Ag4Cr3AlO8 (C2/m)

The starting structure is that of Li4Cr3AlO8 (C2), with Li replaced by Ag.

Method
VASP relaxed the atoms and the lattice in PBE+U, with PBE PAW potentials (O, Al, Cr_pv, Ag), a 520 eV cutoff, Gaussian smearing of 0.05 eV, U = 3.7 eV on Cr d and 4×4×5 k-points along the computed cell's own vectors. r2SCAN was run once at that geometry, with no U, from the same starting spins. Its potential for Cr has the 3p shell in the core. The spins are collinear and spin–orbit coupling is left out, so no moment has an orbital part. An atom's moment is the part within a sphere round it, so the atoms' moments needn't add up to the cell's. In a test, such moments on V to Ni lay typically 0.2 to 0.4 μB from measured ordered moments. In a test, a search of spin orders like the one below ended with antiparallel spins for three in four known antiferromagnets, and with parallel ones for seven in eight ferromagnets.

Computing times, on virtual CPUs of a shared Intel Xeon server
Method | k-points | Work | Runs | Total CPU time
PBE+U (VASP) | 4×4×5 | 1 cell of 16 atoms, relaxed | 13 | 2.4 h
r2SCAN (VASP) | 4×4×5 | 1 cell of 16 atoms, fixed geometry | 1 | 51 min
A total includes any relaxation, mostly from another method's geometry, and further runs for band edges, spin states, other properties or references, whose cells and meshes can differ.

A machine-learned potential finds that the relaxed structure, once disturbed, distorts and gains about 130 meV per atom or more. The atoms moved far, or the cell changed much in shape, as it relaxed. So its bonds may not be those of the starting structure. The PBE+U formation energy is against the pure elements, each relaxed by the same method but with no U on Cr. It includes the fitted corrections of Wang et al. (2021) that the Materials Project uses: −0.687 eV for each O and −1.999 eV for each Cr. In a test on known compounds, such values lay typically 0.05 eV per atom from measured enthalpies, and over 0.18 in one case of ten. It doesn't show whether the crystal is stable against other compounds.

Structure
The crystal is monoclinic (C2/m). Its 16-atom cell in JSON:
{"lattice_angstrom": [[6.7413, -2.9572, -0.1693], [6.7413, 2.9572, -0.1693], [-2.245, 0.0, 4.7268]], "species": ["O", "O", "O", "O", "O", "O", "O", "O", "Al", "Cr", "Cr", "Cr", "Ag", "Ag", "Ag", "Ag"], "fractional": [[0.9148, 0.9149, 0.2161], [0.0851, 0.0852, 0.7839], [0.587, 0.587, 0.7701], [0.413, 0.413, 0.2299], [0.1556, 0.6753, 0.7377], [0.6753, 0.1556, 0.7377], [0.3247, 0.8444, 0.2623], [0.8444, 0.3247, 0.2623], [0.0, 0.0, 0.0], [0.7529, 0.2471, 0.5], [0.5, 0.5, 0.0], [0.2471, 0.7529, 0.5], [0.5, 0.0, 0.0], [0.0, 0.5, 0.0], [0.7483, 0.7483, 0.4972], [0.2517, 0.2517, 0.5028]]}

Spin moments in μB, in the same order of atoms:
PBE+U: 0.00 0.00 −0.02 −0.02 0.00 −0.03 0.00 −0.03 0.00 2.95 2.95 −2.93 0.00 0.00 0.00 0.00
r2SCAN: 0.00 0.00 −0.01 −0.01 0.01 −0.02 0.01 −0.02 0.00 2.87 2.87 −2.85 0.01 0.01 0.01 0.01

Results
Property | Method and value
Net spin moment of the 16-atom cell | PBE+U gives 3.00 μB, r2SCAN gives 3.00 μB
Formation energy | PBE+U gives −1.717 eV/atom
Volume | PBE+U gives 11.64 Å³ per atom

In PBE+U the state given has antiparallel spins that don't cancel, and a gap at the computed k-points. Its spins started with sizes of 4 μB on Cr. The crystal was first relaxed from a start with parallel spins, and two other patterns of signs were then tried at that geometry. The lower lay 8 meV per atom of Cr below the first state, so it was relaxed in its turn and is the one given. The first had parallel spins, with a net moment of 9.00 μB for this cell. So small a difference leaves the true order open. The relaxation kept the symmetry of the atoms and their starting spins. Any distortions of under 0.02 Å were then averaged out. The crystal started in the space group C2 and ended in C2/m. That change may belong to this one state at 0 K, and need not be seen in a sample.